Relaxed structures: WTaSeTe3

In WTaSeTe3, every W atom was replaced by Ti, Nb or Sn. Each began in the structure of WTaSeTe3, and the atoms and the lattice relaxed within its symmetry.

TiTaSeTe3 (P3m1), held on the lattice of WTaSeTe3, relaxed in rev-vdW-DF2 (VASP):
{"group": "P3m1", "cell": {"a": 3.539, "c": 13.775}, "sites": [["Se", "1b", "1/3", "2/3", 0.1264], ["Ta", "1b", "1/3", "2/3", 0.7542], ["Te", "1b", "1/3", "2/3", 0.3745], ["Te", "1c", "2/3", "1/3", 0.6172], ["Te", "1c", "2/3", "1/3", 0.892], ["Ti", "1c", "2/3", "1/3", 0.2358]]}
